Relaxed structures: BeCdSSe

In BeCdSSe, a fraction x of the Be atoms was replaced by Zn. Every composition used one cell of 8 atoms with 2 of these sites, and the atoms and the lattice relaxed.

BeCdSSe (Pmc21), relaxed in r2SCAN+D3(BJ)+SOC (our DFT code):
{"group": "Pmc2_1", "cell": {"a": 3.814, "b": 6.832, "c": 6.285}, "sites": [["Be", "2b", 0.5, 0.1447, 0.5062], ["Cd", "2a", 0, 0.3175, 0.9937], ["S", "2b", 0.5, 0.1209, 0.8418], ["Se", "2a", 0, 0.3056, 0.4101]]}

BeCdSSe (Pmc21), relaxed in MS0 (VASP):
{"group": "Pmc2_1", "cell": {"a": 3.839, "b": 6.863, "c": 6.319}, "sites": [["Be", "2b", 0.5, 0.142, 0.5065], ["Cd", "2a", 0, 0.3203, 0.9939], ["S", "2b", 0.5, 0.122, 0.8417], ["Se", "2a", 0, 0.3027, 0.4095]]}

BeZnCd2S2Se2 (Pm), relaxed in r2SCAN (our DFT code):
{"group": "Pm", "cell": {"a": 6.477, "b": 3.965, "c": 6.97, "beta": 90.27}, "sites": [["Be", "1b", 0.0075, 0.5, 0.1493], ["Cd", "1a", 0.4967, 0, 0.3137], ["Cd", "1a", 0.99, 0, 0.6769], ["S", "1b", 0.3335, 0.5, 0.1464], ["S", "1b", 0.8677, 0.5, 0.8768], ["Se", "1a", 0.3984, 0, 0.6792], ["Se", "1a", 0.903, 0, 0.3021], ["Zn", "1b", 0.5066, 0.5, 0.8555]]}

BeZnCd2S2Se2 (Pm), relaxed in PBEsol (our DFT code):
{"group": "Pm", "cell": {"a": 6.434, "b": 3.934, "c": 6.905, "beta": 90.27}, "sites": [["Be", "1b", 0.0068, 0.5, 0.1504], ["Cd", "1a", 0.4972, 0, 0.3132], ["Cd", "1a", 0.9903, 0, 0.6771], ["S", "1b", 0.3335, 0.5, 0.1473], ["S", "1b", 0.8679, 0.5, 0.8761], ["Se", "1a", 0.3977, 0, 0.6786], ["Se", "1a", 0.9031, 0, 0.3016], ["Zn", "1b", 0.5069, 0.5, 0.8557]]}

BeZnCd2S2Se2 (Pm), relaxed in r2SCAN+D3(BJ)+SOC (our DFT code):
{"group": "Pm", "cell": {"a": 6.447, "b": 3.936, "c": 6.935, "beta": 90.24}, "sites": [["Be", "1b", 0.0072, 0.5, 0.1501], ["Cd", "1a", 0.4974, 0, 0.3134], ["Cd", "1a", 0.9899, 0, 0.6768], ["S", "1b", 0.3331, 0.5, 0.1461], ["S", "1b", 0.8675, 0.5, 0.8774], ["Se", "1a", 0.3983, 0, 0.6784], ["Se", "1a", 0.9033, 0, 0.3024], ["Zn", "1b", 0.5067, 0.5, 0.8554]]}

BeZnCd2S2Se2 (Pm), relaxed in MS0 (VASP):
{"group": "Pm", "cell": {"a": 6.498, "b": 3.959, "c": 6.973, "beta": 90.32}, "sites": [["Be", "1b", 0.007, 0.5, 0.1475], ["Cd", "1a", 0.4956, 0, 0.3162], ["Cd", "1a", 0.992, 0, 0.6736], ["S", "1b", 0.3312, 0.5, 0.1474], ["S", "1b", 0.8692, 0.5, 0.876], ["Se", "1a", 0.3985, 0, 0.6809], ["Se", "1a", 0.9009, 0, 0.2997], ["Zn", "1b", 0.5091, 0.5, 0.8585]]}

ZnCdSSe (Pmc21), relaxed in r2SCAN+D3(BJ)+SOC (our DFT code):
{"group": "Pmc2_1", "cell": {"a": 4.047, "b": 7.056, "c": 6.601}, "sites": [["Cd", "2a", 0, 0.3206, 0.993], ["S", "2b", 0.5, 0.1461, 0.8597], ["Se", "2a", 0, 0.3179, 0.3923], ["Zn", "2b", 0.5, 0.1526, 0.5067]]}

ZnCdSSe (Pmc21), relaxed in MS0 (VASP):
{"group": "Pmc2_1", "cell": {"a": 4.098, "b": 7.102, "c": 6.634}, "sites": [["Cd", "2a", 0, 0.3205, 0.9943], ["S", "2b", 0.5, 0.1475, 0.8599], ["Se", "2a", 0, 0.3175, 0.3932], ["Zn", "2b", 0.5, 0.1525, 0.5043]]}
